Computed properties of AuCuAg (P3m1)

This crystal was derived from AuCuZn (P3m1) by replacing Zn by Ag.

The geometry is from r2SCAN (our DFT code, 500 eV cutoff) under symmetry constraints. Values from the hybrid HSE06 (our DFT code) follow a separate relaxation.

Computing times, on virtual CPUs of a shared AMD EPYC server
Method | k-points | One run
r2SCAN (our DFT code) | 11×11×14 | 67 s on 1 CPU
r2SCAN (VASP) | 11×11×14 | not given
r2SCAN+SOC (our DFT code) | 11×11×14 | 2.5 min on 4 CPUs
r2SCAN-L (VASP) | 11×11×14 | not given
HSE06 (our DFT code) | 9×9×11 | 49 s on 4 CPUs
HSEsol (our DFT code) | 9×9×11 | 58 s on 4 CPUs
One run is the wall time to compute the 3-atom cell from scratch, at fixed geometry with those k-points, plus any analysis of its bands, orbitals and charges, which differs between methods.

The plasma energy is the unscreened one, from the bands' slopes on the Fermi surface, which was sampled on a fine grid of its own, and not on the k-mesh. It is not the plasmon's energy, which is shifted by transitions between bands. Among metals that have been measured, Drude fits to optical data mostly come within 10% of such values for simple and noble metals. They are up to about 40% lower for transition metals and their compounds, and lower still for strongly correlated ones. The mean over directions is a root mean square. Spin-orbit coupling can matter with Au: in tests on metals with 5d elements, it lowered the plasma energy by 5% typically and 17% at most. The product ρλ of resistivity and mean free path follows from the Fermi surface alone, which was sampled on a fine grid of its own, and not on the k-mesh. It assumes one mean free path λ for all electrons, and gives neither ρ nor λ by itself. The smaller it is, the less resistivity a thin film's or wire's surfaces add. As a guide to real films it is rough: among metals that have been measured, fits to resistivity against thickness match it for some, and are larger for most, at times tenfold. The mean over directions is a harmonic one. Spin-orbit coupling can matter with Au: in tests on W and Pt, it raised ρλ by 10 to 25%. HSE06 tends to make a metal's bands too wide and its moments too large, so a GGA is often nearer to measurement.

The crystal is trigonal (P3m1). Its primitive cell in POSCAR format:
AuCuAg
1.0
4.4196 0 0
-2.2098 3.8275 0
0 0 2.7747
Cu Ag Au
1 1 1
Direct
0 0 0.1447
0.6667 0.3333 0.8023
0.3333 0.6667 0.3649

At 0 K, PBEsol in our DFT code finds an imaginary vibration in a supercell of 240 atoms, which may only come from too few k-points. In r2SCAN it is unstable against its elements.

Formation energy (eV/atom): r2SCAN gives 0.038, HSE06 gives 0.004
Volume per atom (Å³): r2SCAN gives 15.65, HSE06 gives 15.97
Drude plasma energy (mean over directions), in eV: r2SCAN gives 8.19
Resistivity times mean free path, ρλ (mean over directions), in 10⁻¹⁶ Ω m²: r2SCAN gives 9.14

It has no band gap in r2SCAN. It has none in HSE06 or HSEsol either.